Computed properties of Cs3RbN6I2 (P4)

Cs3RbN6I2 was derived from Rb2N3I (P4/mbm) by replacing 75% of the Rb by Cs in an ordered pattern.

Method
Our DFT code relaxed the cell in r2SCAN, with our DFT code's soft PAW datasets, plane waves to 500 eV, Gaussian smearing of 0.02 eV. A copy was also relaxed with the hybrid HSE06 (VASP) and PBEsol (our DFT code).

Computing times, on virtual CPUs of a shared AMD EPYC server
Method | k-points | One run
r2SCAN (our DFT code) | 5×5×4 | 1.7 min on 1 CPU
PBEsol (our DFT code) | 5×5×4 | 56 s on 1 CPU
rMS-RPBEl (VASP) | 5×5×4 | not given
HSE06 (VASP) | 3×3×2 | not given
One run is the wall time to compute the 12-atom cell from scratch, at fixed geometry with those k-points, plus any analysis of its bands, orbitals and charges, which differs between methods. Semilocal runs correct the energies, forces and stresses of HSE06 (VASP) for a coarse k-mesh, and a single run's time leaves them out.

Spin-orbit coupling is left out of the properties listed below, though the crystal holds I. The formation energy's elemental references include the I2 molecule. The HSE06 k-mesh is coarse, which can put its gap about 0.05 eV off.

Properties
Property | Method and value
Band gap (eV) | r2SCAN gives 4.72, HSE06 gives 5.19, PBEsol gives 4.19
Formation energy (eV/atom) | r2SCAN gives −0.762, HSE06 gives −0.645, PBEsol gives −0.715
Volume per atom (Å³) | r2SCAN gives 29.61, HSE06 gives 30.43, PBEsol gives 28.32
Mean static permittivity | r2SCAN gives 6.2, PBEsol gives 6.9

In r2SCAN the gap is direct; the valence edge is mainly N p; the conduction edge is mainly Cs d and N p. rMS-RPBEl in the program VASP disagrees on the volume per atom, giving 34.85 Å³. Local-orbital PBEsol in the program SIESTA disagrees on the formation energy, giving −0.995 eV/atom.

Stability
At 0 K, r2SCAN finds no imaginary vibration at the zone centre. Its r2SCAN energy of mixing from Rb2N3I and Cs2N3I in the P4/mbm structure is +3 meV/atom.

Structure
The crystal is tetragonal (P4). Its primitive cell in fractional coordinates:
a, b, c = 6.503, 6.503, 8.404 Å; α, β, γ = 90°, 90°, 90°
N 0 0.5 0.4953
N 0.5 0 0.4953
N 0.1335 0.6223 0.4953
N 0.8665 0.3777 0.4953
N 0.3777 0.1335 0.4953
N 0.6223 0.8665 0.4953
Cs 0 0 0.2611
Cs 0 0 0.738
Cs 0.5 0.5 0.7434
Rb 0.5 0.5 0.2706
I 0 0.5 0.0075
I 0.5 0 0.0075